Trigonal CaZnSe2 from first principles

This crystal was derived from MgZnSe2 (P3m1; itself made from MgZnO2 by substitution) by replacing Mg by Ca.

Structure relaxed by PBEsol in the program Quantum ESPRESSO. Also run on that structure: the hybrid HSE03 (VASP). Relaxed separately: rSCAN (VASP) and PBE (VASP).

Computing times, on virtual CPUs of a shared server
Method | k-points | One run
PBEsol (Quantum ESPRESSO) | 8×8×4 | 1.8 min on 1 CPU
PBE (VASP) | 8×8×4 | not given
rSCAN (VASP) | 8×8×4 | not given
HSE03 (VASP) | 4×4×2 | not given
One run is the wall time to compute the 4-atom cell from scratch, at fixed geometry with those k-points, plus any analysis of its bands, orbitals and charges, which differs between methods.

Property | PBEsol | HSE03 | rSCAN | PBE
Band gap (eV) | 1.28 | 2.19 | 1.77 | 1.27
Formation energy (eV/atom) | −1.094 | n/a | −1.310 | −1.145
Volume per atom (Å³) | 27.86 | n/a | 28.57 | 29.46
Mean static permittivity | 9.4 | n/a | n/a | 9.9
Harmonic-mean electron mass (m_e) | 0.138 | n/a | 0.167 | 0.143
Harmonic-mean hole mass (m_e) | 0.64 | n/a | 0.70 | 0.67
Long-wavelength refractive index | 2.42 | n/a | n/a | 2.39
Highest TO phonon at Γ (cm⁻¹) | 235 | n/a | n/a | 225

In PBEsol the gap is indirect; the valence edge is mainly Se p; the conduction edge is mainly Zn s and Se s.

At 0 K, PBEsol finds almost no stiffness against one strain, though PBE finds no imaginary vibration at the zone centre.

data_CaZnSe2
_symmetry_space_group_name_H-M 'P3m1'
_symmetry_Int_Tables_number 156
_cell_length_a 4.222
_cell_length_b 4.222
_cell_length_c 7.22
_cell_angle_alpha 90
_cell_angle_beta 90
_cell_angle_gamma 120
loop_
_atom_site_label
_atom_site_fract_x
_atom_site_fract_y
_atom_site_fract_z
Ca1 0.3333 0.6667 0.512
Zn1 0.6667 0.3333 0.0082
Se1 0.3333 0.6667 0.9074
Se2 0.6667 0.3333 0.3444

Ca has 4 Se at 2.72 to 2.85 Å; Zn has 4 Se at 2.43 to 2.54 Å.